BaIn4Si3 (P4/mmm)

The starting structure is that of BaMg4Si3 (P4/mmm), with Mg replaced by In.

We optimised the atoms and lattice with plane-wave PBE in VASP, keeping the symmetry. For comparison we relaxed it with the machine-learned potential PET-MAD-S 1.6.

Computing times, on virtual CPUs of a shared server
Method | k-points | One run
PBE (VASP) | 8×8×4 | 3.4 min on 1 CPU
revTPSS (VASP) | 8×8×4 | 6 min on 2 CPUs
PET-MAD-S 1.6 | n/a | under 1 s on 1 CPU
One run is the wall time to compute the 8-atom cell from scratch, at fixed geometry with those k-points, plus any analysis of its bands, orbitals and charges, which differs between methods.

The density of states is a broadened average over interpolated bands, and can be 20% or more from the value at the Fermi level itself. The k-mesh alone can make changes of about 3% in the density of states, so its trend here is hardly resolved.

data_BaIn4Si3
_symmetry_space_group_name_H-M 'P4/mmm'
_symmetry_Int_Tables_number 123
_cell_length_a 4.767
_cell_length_b 4.767
_cell_length_c 9.296
_cell_angle_alpha 90
_cell_angle_beta 90
_cell_angle_gamma 90
loop_
_atom_site_label
_atom_site_fract_x
_atom_site_fract_y
_atom_site_fract_z
Si1 0 0 0.5
Si2 0.5 0.5 0.1275
In1 0 0.5 0.3161
Ba1 0 0 0

Property | Method and value
Formation energy (eV/atom) | PBE gives 0.020, PET-MAD-S 1.6 gives 0.004
Volume per atom (Å³) | PBE gives 26.41, PET-MAD-S 1.6 gives 25.57
Density of states at E_F (states/eV per atom) | PBE gives 0.47
Highest phonon at Γ (cm⁻¹) | PBE gives 339, PET-MAD-S 1.6 gives 293

It has no band gap in PBE, and the states at the Fermi level are mainly In p, In s and Si p.

At 0 K, PBE finds no imaginary vibration at the zone centre, though PET-MAD-S 1.6 finds it unstable against strain.